Relaxed structures: MgY2Ag

In MgY2Ag, one Ag atom in 8 was replaced by Cu, Pt or Au. All runs used one cell of 32 atoms, in which the atoms and the lattice relaxed.

MgY2Ag (Fm-3m), relaxed in rVV10 (our DFT code):
{"group": "Fm-3m", "cell": {"a": 7.432}, "sites": [["Ag", "4b", 0, 0, 0.5], ["Mg", "4a", 0, 0, 0], ["Y", "8c", 0.25, 0.25, 0.25]]}

MgY2Ag (Fm-3m), relaxed in HSE06 (our DFT code):
{"group": "Fm-3m", "cell": {"a": 7.453}, "sites": [["Ag", "4b", 0, 0, 0.5], ["Mg", "4a", 0, 0, 0], ["Y", "8c", 0.25, 0.25, 0.25]]}

Cu substituting for Ag in MgY2Ag (Fm-3m), 1 in 8, relaxed in r2SCAN (our DFT code):
{"group": "Fm-3m", "cell": {"a": 14.816}, "sites": [["Ag", "4a", 0, 0, 0], ["Ag", "24d", 0, 0.25, 0.25], ["Cu", "4b", 0, 0, 0.5], ["Mg", "8c", 0.25, 0.25, 0.25], ["Mg", "24e", 0, 0, 0.2483], ["Y", "32f", 0.1226, 0.1226, 0.3775], ["Y", "32f", 0.1257, 0.1257, 0.1257]]}

Cu substituting for Ag in MgY2Ag (Fm-3m), 1 in 8, relaxed in PBEsol (VASP):
{"group": "Fm-3m", "cell": {"a": 14.61}, "sites": [["Ag", "4a", 0, 0, 0], ["Ag", "24d", 0, 0.25, 0.25], ["Cu", "4b", 0, 0, 0.5], ["Mg", "8c", 0.25, 0.25, 0.25], ["Mg", "24e", 0, 0, 0.2485], ["Y", "32f", 0.1227, 0.1227, 0.3773], ["Y", "32f", 0.1256, 0.1256, 0.1256]]}

Cu substituting for Ag in MgY2Ag (Fm-3m), 1 in 8, relaxed in rVV10 (our DFT code):
{"group": "Fm-3m", "cell": {"a": 14.823}, "sites": [["Ag", "4a", 0, 0, 0], ["Ag", "24d", 0, 0.25, 0.25], ["Cu", "4b", 0, 0, 0.5], ["Mg", "8c", 0.25, 0.25, 0.25], ["Mg", "24e", 0, 0, 0.2485], ["Y", "32f", 0.1224, 0.1224, 0.3776], ["Y", "32f", 0.1255, 0.1255, 0.1255]]}

Cu substituting for Ag in MgY2Ag (Fm-3m), 1 in 8, relaxed in HSE06 (our DFT code):
{"group": "Fm-3m", "cell": {"a": 14.873}, "sites": [["Ag", "4a", 0, 0, 0], ["Ag", "24d", 0, 0.25, 0.25], ["Cu", "4b", 0, 0, 0.5], ["Mg", "8c", 0.25, 0.25, 0.25], ["Mg", "24e", 0, 0, 0.2486], ["Y", "32f", 0.1228, 0.1228, 0.3772], ["Y", "32f", 0.1255, 0.1255, 0.1255]]}

Pt substituting for Ag in MgY2Ag (Fm-3m), 1 in 8, relaxed in r2SCAN (our DFT code):
{"group": "Fm-3m", "cell": {"a": 14.795}, "sites": [["Ag", "4a", 0, 0, 0], ["Ag", "24d", 0, 0.25, 0.25], ["Mg", "8c", 0.25, 0.25, 0.25], ["Mg", "24e", 0, 0, 0.2463], ["Pt", "4b", 0, 0, 0.5], ["Y", "32f", 0.121, 0.121, 0.379], ["Y", "32f", 0.1261, 0.1261, 0.1261]]}

Pt substituting for Ag in MgY2Ag (Fm-3m), 1 in 8, relaxed in PBEsol (VASP):
{"group": "Fm-3m", "cell": {"a": 14.593}, "sites": [["Ag", "4a", 0, 0, 0], ["Ag", "24d", 0, 0.25, 0.25], ["Mg", "8c", 0.25, 0.25, 0.25], ["Mg", "24e", 0, 0, 0.2464], ["Pt", "4b", 0, 0, 0.5], ["Y", "32f", 0.1213, 0.1213, 0.3787], ["Y", "32f", 0.126, 0.126, 0.126]]}

Pt substituting for Ag in MgY2Ag (Fm-3m), 1 in 8, relaxed in rVV10 (our DFT code):
{"group": "Fm-3m", "cell": {"a": 14.813}, "sites": [["Ag", "4a", 0, 0, 0], ["Ag", "24d", 0, 0.25, 0.25], ["Mg", "8c", 0.25, 0.25, 0.25], ["Mg", "24e", 0, 0, 0.2465], ["Pt", "4b", 0, 0, 0.5], ["Y", "32f", 0.1215, 0.1215, 0.3785], ["Y", "32f", 0.1259, 0.1259, 0.1259]]}

Pt substituting for Ag in MgY2Ag (Fm-3m), 1 in 8, relaxed in HSE06 (our DFT code):
{"group": "Fm-3m", "cell": {"a": 14.841}, "sites": [["Ag", "4a", 0, 0, 0], ["Ag", "24d", 0, 0.25, 0.25], ["Mg", "8c", 0.25, 0.25, 0.25], ["Mg", "24e", 0, 0, 0.2465], ["Pt", "4b", 0, 0, 0.5], ["Y", "32f", 0.1205, 0.1205, 0.3795], ["Y", "32f", 0.1259, 0.1259, 0.1259]]}

Au substituting for Ag in MgY2Ag (Fm-3m), 1 in 8, relaxed in r2SCAN (our DFT code):
{"group": "Fm-3m", "cell": {"a": 14.833}, "sites": [["Ag", "4a", 0, 0, 0], ["Ag", "24d", 0, 0.25, 0.25], ["Au", "4b", 0, 0, 0.5], ["Mg", "8c", 0.25, 0.25, 0.25], ["Mg", "24e", 0, 0, 0.2478], ["Y", "32f", 0.1235, 0.1235, 0.3765], ["Y", "32f", 0.1256, 0.1256, 0.1256]]}

Au substituting for Ag in MgY2Ag (Fm-3m), 1 in 8, relaxed in PBEsol (VASP):
{"group": "Fm-3m", "cell": {"a": 14.632}, "sites": [["Ag", "4a", 0, 0, 0], ["Ag", "24d", 0, 0.25, 0.25], ["Au", "4b", 0, 0, 0.5], ["Mg", "8c", 0.25, 0.25, 0.25], ["Mg", "24e", 0, 0, 0.2481], ["Y", "32f", 0.1238, 0.1238, 0.3762], ["Y", "32f", 0.1255, 0.1255, 0.1255]]}

Au substituting for Ag in MgY2Ag (Fm-3m), 1 in 8, relaxed in rVV10 (our DFT code):
{"group": "Fm-3m", "cell": {"a": 14.849}, "sites": [["Ag", "4a", 0, 0, 0], ["Ag", "24d", 0, 0.25, 0.25], ["Au", "4b", 0, 0, 0.5], ["Mg", "8c", 0.25, 0.25, 0.25], ["Mg", "24e", 0, 0, 0.2481], ["Y", "32f", 0.1239, 0.1239, 0.3761], ["Y", "32f", 0.1254, 0.1254, 0.1254]]}

Au substituting for Ag in MgY2Ag (Fm-3m), 1 in 8, relaxed in HSE06 (our DFT code):
{"group": "Fm-3m", "cell": {"a": 14.881}, "sites": [["Ag", "4a", 0, 0, 0], ["Ag", "24d", 0, 0.25, 0.25], ["Au", "4b", 0, 0, 0.5], ["Mg", "8c", 0.25, 0.25, 0.25], ["Mg", "24e", 0, 0, 0.2479], ["Y", "32f", 0.1234, 0.1234, 0.3766], ["Y", "32f", 0.1255, 0.1255, 0.1255]]}
